Relaxed structures: WMoS4

The Mo and W atoms of WMoS4 were arranged in different patterns on the sites that they share. All patterns used one cell of 24 atoms with 8 of these sites, and the atoms and the lattice relaxed.

WMoS4 (P-6m2), P-6m2 order with 0% unlike pairs, relaxed in HSE06+D3 (VASP):
{"group": "P-6m2", "cell": {"a": 3.139, "c": 12.51}, "sites": [["Mo", "1d", "1/3", "2/3", 0.5], ["S", "2g", 0, 0, 0.3765], ["S", "2h", "1/3", "2/3", 0.1245], ["W", "1a", 0, 0, 0]]}

WMoS4 (P-6m2), P-6m2 order with 0% unlike pairs, relaxed in rev-vdW-DF2 (Quantum ESPRESSO):
{"group": "P-6m2", "cell": {"a": 3.17, "c": 12.377}, "sites": [["Mo", "1c", "1/3", "2/3", 0], ["S", "2g", 0, 0, 0.1267], ["S", "2h", "1/3", "2/3", 0.3724], ["W", "1b", 0, 0, 0.5]]}

WMoS4 (P-6m2), P-6m2 order with 0% unlike pairs, relaxed in r2SCAN+D3(BJ) (VASP):
{"group": "P-6m2", "cell": {"a": 3.169, "c": 12.357}, "sites": [["Mo", "1f", "2/3", "1/3", 0.5], ["S", "2g", 0, 0, 0.3743], ["S", "2i", "2/3", "1/3", 0.1263], ["W", "1a", 0, 0, 0]]}

WMoS4 (Pmmn), relaxed in HSE06+D3 (VASP):
{"group": "Pmmn", "origin": 2, "cell": {"a": 3.14, "b": 12.495, "c": 5.439}, "sites": [["Mo", "2a", 0.25, 0.25, 0.0824], ["S", "4e", 0.25, 0.1258, 0.4166], ["S", "4e", 0.25, 0.6259, 0.0834], ["W", "2b", 0.25, 0.75, 0.4157]]}

WMoS4 (Pmmn), relaxed in rev-vdW-DF2 (Quantum ESPRESSO):
{"group": "Pmmn", "origin": 2, "cell": {"a": 3.17, "b": 12.375, "c": 5.492}, "sites": [["Mo", "2a", 0.25, 0.25, 0.0824], ["S", "4e", 0.25, 0.1229, 0.4166], ["S", "4e", 0.25, 0.6229, 0.0834], ["W", "2b", 0.25, 0.75, 0.4158]]}

WMoS4 (Pmma), relaxed in HSE06+D3 (VASP):
{"group": "Pmma", "cell": {"a": 12.495, "b": 3.14, "c": 5.439}, "sites": [["Mo", "2e", 0.25, 0, 0.6676], ["S", "4i", 0.1258, 0, 0.3334], ["S", "4j", 0.1259, 0.5, 0.8335], ["W", "2f", 0.25, 0.5, 0.1657]]}

WMoS4 (P-6m2), P-6m2 order with 50% unlike pairs, relaxed in HSE06+D3 (VASP):
{"group": "P-6m2", "cell": {"a": 6.28, "c": 12.495}, "sites": [["Mo", "1f", "2/3", "1/3", 0.5], ["Mo", "3j", 0.3343, 0.1671, 0], ["S", "2h", "1/3", "2/3", 0.3756], ["S", "2i", "2/3", "1/3", 0.1238], ["S", "6n", 0.1667, 0.3334, 0.1239], ["S", "6n", 0.3333, 0.1667, 0.3756], ["W", "1c", "1/3", "2/3", 0], ["W", "3k", 0.1661, 0.3323, 0.5]]}

WMoS4 (P-6m2), P-6m2 order with 50% unlike pairs, relaxed in rev-vdW-DF2 (Quantum ESPRESSO):
{"group": "P-6m2", "cell": {"a": 6.341, "c": 12.375}, "sites": [["Mo", "1f", "2/3", "1/3", 0.5], ["Mo", "3j", 0.3342, 0.1671, 0], ["S", "2h", "1/3", "2/3", 0.3727], ["S", "2i", "2/3", "1/3", 0.1269], ["S", "6n", 0.1667, 0.3334, 0.1269], ["S", "6n", 0.3334, 0.1667, 0.3727], ["W", "1c", "1/3", "2/3", 0], ["W", "3k", 0.1662, 0.3323, 0.5]]}

WMoS4 (P-6m2), P-6m2 order with 50% unlike pairs, relaxed in r2SCAN+D3(BJ) (VASP):
{"group": "P-6m2", "cell": {"a": 6.339, "c": 12.355}, "sites": [["Mo", "1f", "2/3", "1/3", 0.5], ["Mo", "3j", 0.3344, 0.1672, 0], ["S", "2h", "1/3", "2/3", 0.374], ["S", "2i", "2/3", "1/3", 0.126], ["S", "6n", 0.1669, 0.3338, 0.1258], ["S", "6n", 0.3329, 0.1665, 0.3738], ["W", "1c", "1/3", "2/3", 0], ["W", "3k", 0.1661, 0.3321, 0.5]]}
